Relaxed structures: ZnV2O6

In ZnV2O6, a fraction x of the V atoms was replaced by Ta. Every composition used one cell of 9 atoms with 2 of these sites, and the atoms and the lattice relaxed.

ZnTa2O6 (C2), relaxed in PBEsol (VASP):
{"group": "C2", "cell": {"a": 9.938, "b": 3.849, "c": 6.293, "beta": 112.08}, "sites": [["O", "4c", 0.0066, 0.0104, 0.7105], ["O", "4c", 0.1712, 0.4895, 0.0915], ["O", "4c", 0.1931, 0.5036, 0.5672], ["Ta", "4c", 0.1752, 0.0039, 0.6384], ["Zn", "2a", 0, 0.193, 0]]}
